Relaxed structures: KAlSe2

In KAlSe2, every Se atom was replaced by S or Te. Each began in the structure of KAlSe2, and the atoms and the lattice relaxed within its symmetry.

KAlSe2 (I-42d), relaxed in LDA (GPAW):
{"group": "I-42d", "cell": {"a": 7.129, "c": 8.37}, "sites": [["Al", "4b", 0, 0, 0.5], ["K", "4a", 0, 0, 0], ["Se", "8d", 0.1645, 0.75, 0.625]]}

KAlSe2 (I-42d), relaxed in r2SCAN+rVV10 (VASP):
{"group": "I-42d", "cell": {"a": 7.212, "c": 8.605}, "sites": [["Al", "4b", 0, 0, 0.5], ["K", "4a", 0, 0, 0], ["Se", "8d", 0.1584, 0.25, 0.625]]}

KAlSe2 (I-42d), relaxed in rev-vdW-DF2 (CP2K):
{"group": "I-42d", "cell": {"a": 7.268, "c": 8.646}, "sites": [["Al", "4b", 0, 0, 0.5], ["K", "4a", 0, 0, 0], ["Se", "8d", 0.1617, 0.25, 0.625]]}

KAlS2 (I-42d), relaxed in PBEsol (our DFT code):
{"group": "I-42d", "cell": {"a": 6.829, "c": 8.443}, "sites": [["Al", "4b", 0, 0, 0.5], ["K", "4a", 0, 0, 0], ["S", "8d", 0.1527, 0.25, 0.625]]}

KAlS2 (I-42d), relaxed in LDA (GPAW):
{"group": "I-42d", "cell": {"a": 6.772, "c": 8.14}, "sites": [["Al", "4b", 0, 0, 0.5], ["K", "4a", 0, 0, 0], ["S", "8d", 0.1576, 0.25, 0.625]]}

KAlS2 (I-42d), relaxed in r2SCAN+rVV10 (VASP):
{"group": "I-42d", "cell": {"a": 6.846, "c": 8.35}, "sites": [["Al", "4b", 0, 0, 0.5], ["K", "4a", 0, 0, 0], ["S", "8d", 0.1509, 0.25, 0.625]]}

KAlS2 (I-42d), relaxed in rev-vdW-DF2 (CP2K):
{"group": "I-42d", "cell": {"a": 6.877, "c": 8.367}, "sites": [["Al", "4b", 0, 0, 0.5], ["K", "4a", 0, 0, 0], ["S", "8d", 0.1535, 0.25, 0.625]]}

KAlTe2 (I-42d), relaxed in PBEsol (our DFT code):
{"group": "I-42d", "cell": {"a": 7.831, "c": 9.168}, "sites": [["Al", "4b", 0, 0, 0.5], ["K", "4a", 0, 0, 0], ["Te", "8d", 0.1665, 0.25, 0.625]]}

KAlTe2 (I-42d), relaxed in LDA (GPAW):
{"group": "I-42d", "cell": {"a": 7.737, "c": 8.858}, "sites": [["Al", "4b", 0, 0, 0.5], ["K", "4a", 0, 0, 0], ["Te", "8d", 0.1711, 0.25, 0.625]]}

KAlTe2 (I-42d), relaxed in r2SCAN+rVV10 (VASP):
{"group": "I-42d", "cell": {"a": 7.852, "c": 9.153}, "sites": [["Al", "4b", 0, 0, 0.5], ["K", "4a", 0, 0, 0], ["Te", "8d", 0.166, 0.75, 0.625]]}

KAlS2 (I-42d), held on the lattice of KAlSe2, relaxed in r2SCAN (our DFT code):
{"group": "I-42d", "cell": {"a": 7.214, "c": 8.819}, "sites": [["Al", "4b", 0, 0, 0.5], ["K", "4a", 0, 0, 0], ["S", "8d", 0.1299, 0.75, 0.625]]}

KAlS2 (I-42d), held on the lattice of KAlSe2, relaxed in PBEsol (our DFT code):
{"group": "I-42d", "cell": {"a": 7.201, "c": 8.67}, "sites": [["Al", "4b", 0, 0, 0.5], ["K", "4a", 0, 0, 0], ["S", "8d", 0.1335, 0.75, 0.625]]}

KAlS2 (I-42d), held on the lattice of KAlSe2, relaxed in LDA (GPAW):
{"group": "I-42d", "cell": {"a": 7.129, "c": 8.367}, "sites": [["Al", "4b", 0, 0, 0.5], ["K", "4a", 0, 0, 0], ["S", "8d", 0.1393, 0.75, 0.625]]}

KAlS2 (I-42d), held on the lattice of KAlSe2, relaxed in r2SCAN+rVV10 (VASP):
{"group": "I-42d", "cell": {"a": 7.212, "c": 8.604}, "sites": [["Al", "4b", 0, 0, 0.5], ["K", "4a", 0, 0, 0], ["S", "8d", 0.1323, 0.75, 0.625]]}

KAlS2 (I-42d), held on the lattice of KAlSe2, relaxed in rev-vdW-DF2 (CP2K):
{"group": "I-42d", "cell": {"a": 7.268, "c": 8.646}, "sites": [["Al", "4b", 0, 0, 0.5], ["K", "4a", 0, 0, 0], ["S", "8d", 0.1348, 0.75, 0.625]]}
